Relaxed structures: Mg3Zn2O5

Hydrostatic pressure was applied to Mg3Zn2O5. The atoms and the lattice relaxed at each pressure.

Mg3Zn2O5 (R-3m), relaxed in WC (SIESTA):
{"group": "R-3m", "cell": {"a": 3.012, "c": 36.629}, "sites": [["Mg", "3a", 0, 0, 0], ["Mg", "6c", 0, 0, 0.2001], ["O", "3b", 0, 0, 0.5], ["O", "6c", 0, 0, 0.1006], ["O", "6c", 0, 0, 0.3007], ["Zn", "6c", 0, 0, 0.4]]}

Mg3Zn2O5 (R-3m), at 2 GPa, relaxed in r2SCAN (VASP):
{"group": "R-3m", "cell": {"a": 2.983, "c": 36.402}, "sites": [["Mg", "3a", 0, 0, 0], ["Mg", "6c", 0, 0, 0.1997], ["O", "3b", 0, 0, 0.5], ["O", "6c", 0, 0, 0.1013], ["O", "6c", 0, 0, 0.301], ["Zn", "6c", 0, 0, 0.4002]]}

Mg3Zn2O5 (R-3m), at 2 GPa, relaxed in PBEsol (VASP):
{"group": "R-3m", "cell": {"a": 2.989, "c": 36.407}, "sites": [["Mg", "3a", 0, 0, 0], ["Mg", "6c", 0, 0, 0.1998], ["O", "3b", 0, 0, 0.5], ["O", "6c", 0, 0, 0.1011], ["O", "6c", 0, 0, 0.3009], ["Zn", "6c", 0, 0, 0.4001]]}

Mg3Zn2O5 (R-3m), at 2 GPa, relaxed in WC (SIESTA):
{"group": "R-3m", "cell": {"a": 2.999, "c": 36.497}, "sites": [["Mg", "3a", 0, 0, 0], ["Mg", "6c", 0, 0, 0.2001], ["O", "3b", 0, 0, 0.5], ["O", "6c", 0, 0, 0.1007], ["O", "6c", 0, 0, 0.3007], ["Zn", "6c", 0, 0, 0.4]]}

Mg3Zn2O5 (R-3m), at 4 GPa, relaxed in r2SCAN (VASP):
{"group": "R-3m", "cell": {"a": 2.972, "c": 36.276}, "sites": [["Mg", "3a", 0, 0, 0], ["Mg", "6c", 0, 0, 0.1997], ["O", "3b", 0, 0, 0.5], ["O", "6c", 0, 0, 0.1014], ["O", "6c", 0, 0, 0.301], ["Zn", "6c", 0, 0, 0.4002]]}

Mg3Zn2O5 (R-3m), at 4 GPa, relaxed in PBEsol (VASP):
{"group": "R-3m", "cell": {"a": 2.979, "c": 36.273}, "sites": [["Mg", "3a", 0, 0, 0], ["Mg", "6c", 0, 0, 0.1998], ["O", "3b", 0, 0, 0.5], ["O", "6c", 0, 0, 0.1012], ["O", "6c", 0, 0, 0.3009], ["Zn", "6c", 0, 0, 0.4001]]}

Mg3Zn2O5 (R-3m), at 4 GPa, relaxed in WC (SIESTA):
{"group": "R-3m", "cell": {"a": 2.988, "c": 36.369}, "sites": [["Mg", "3a", 0, 0, 0], ["Mg", "6c", 0, 0, 0.2], ["O", "3b", 0, 0, 0.5], ["O", "6c", 0, 0, 0.1007], ["O", "6c", 0, 0, 0.3007], ["Zn", "6c", 0, 0, 0.4]]}

Mg3Zn2O5 (R-3m), at 6 GPa, relaxed in r2SCAN (VASP):
{"group": "R-3m", "cell": {"a": 2.962, "c": 36.156}, "sites": [["Mg", "3a", 0, 0, 0], ["Mg", "6c", 0, 0, 0.1997], ["O", "3b", 0, 0, 0.5], ["O", "6c", 0, 0, 0.1014], ["O", "6c", 0, 0, 0.301], ["Zn", "6c", 0, 0, 0.4002]]}

Mg3Zn2O5 (R-3m), at 6 GPa, relaxed in PBEsol (VASP):
{"group": "R-3m", "cell": {"a": 2.968, "c": 36.147}, "sites": [["Mg", "3a", 0, 0, 0], ["Mg", "6c", 0, 0, 0.1998], ["O", "3b", 0, 0, 0.5], ["O", "6c", 0, 0, 0.1012], ["O", "6c", 0, 0, 0.301], ["Zn", "6c", 0, 0, 0.4001]]}

Mg3Zn2O5 (R-3m), at 6 GPa, relaxed in WC (SIESTA):
{"group": "R-3m", "cell": {"a": 2.978, "c": 36.238}, "sites": [["Mg", "3a", 0, 0, 0], ["Mg", "6c", 0, 0, 0.2], ["O", "3b", 0, 0, 0.5], ["O", "6c", 0, 0, 0.1008], ["O", "6c", 0, 0, 0.3008], ["Zn", "6c", 0, 0, 0.4]]}
